Crystal record: NaAgZnSnS4 (I-4)

NaAgZnSnS4 was modelled from Ag2ZnSnS4 (I-42m) by replacing 50% of the Ag by Na in an ordered pattern.

How was it computed?
Structure relaxed by PBEsol in the program VASP. Relaxed separately: the hybrid HSE06 (VASP) and the machine-learned potential MACE-MPA-0+D3(BJ).

Computing times, on virtual CPUs of a shared Intel Xeon server
Method | k-points | One run
PBEsol (VASP) | 5×5×5 | not given
r2SCAN (GPAW) | 5×5×5 | 3.1 min on 8 CPUs
MS-PBEl (VASP) | 5×5×5 | not given
r2SCAN0 (VASP) | 3×3×3 | not given
HSE06 (VASP) | 3×3×3 | not given
MACE-MPA-0+D3(BJ) | n/a | under 1 s on 1 CPU
One run is the wall time to compute the 8-atom cell from scratch, at fixed geometry with those k-points, plus any analysis of its bands, orbitals and charges, which differs between methods. Semilocal runs correct the energies, forces and stresses of r2SCAN0 (VASP) and HSE06 (VASP) for a coarse k-mesh, and a single run's time leaves them out.

The formation energy's elemental references include the S8 molecule. The HSE06 k-mesh is coarse, which can put its gap about 0.05 eV off.

Where are the atoms?
The crystal is tetragonal (I-4). Its primitive cell in fractional coordinates:
a, b, c = 5.433, 5.433, 7.371 Å; α, β, γ = 111.63°, 111.63°, 90°
S 0.6566 0.6332 0.7769
S 0.3668 0.8797 0.2231
S 0.1203 0.1437 0.7769
S 0.8563 0.3434 0.2231
Zn 0 0 0
Na 0.25 0.75 0.5
Ag 0.75 0.25 0.5
Sn 0.5 0.5 0

What is known of its stability?
At 0 K, PBEsol finds no imaginary vibration at the zone centre.

What does the calculation predict?
Property | PBEsol | HSE06 | MACE-MPA-0+D3(BJ)
Band gap (eV) | 0.85 | 2.09 | n/a
Formation energy (eV/atom) | −0.581 | −0.680 | −0.653
Volume per atom (Å³) | 23.21 | 23.97 | 23.49
Bulk modulus (GPa) | 51 | n/a | 50
Harmonic-mean electron mass (m_e) | 0.181 | 0.240 | n/a
Shear modulus (GPa) | 15 | n/a | 11

In PBEsol the gap is direct; the valence edge is mainly S p and Ag d; the conduction edge is mainly S s, Sn s and S p. r2SCAN0 typically makes a semiconductor's gap 0.7 eV too wide. The hybrid r2SCAN0 in the program VASP disagrees on the band gap, giving 3.04 eV.